Relaxed structures: CrVO2S2

In CrVO2S2, every V atom was replaced by P, Nb or Ta. Each began in the structure of CrVO2S2, and the atoms and the lattice relaxed within its symmetry.

CrTaO2S2 (Cmmm), held on the lattice of CrVO2S2, spin-polarized, relaxed in PBE (VASP):
{"group": "Cmmm", "cell": {"a": 6.361, "b": 8.341, "c": 2.985}, "sites": [["Cr", "2b", 0, 0.5, 0], ["O", "4h", 0.1909, 0.5, 0.5], ["S", "4i", 0, 0.2229, 0], ["Ta", "2d", 0, 0, 0.5]]}
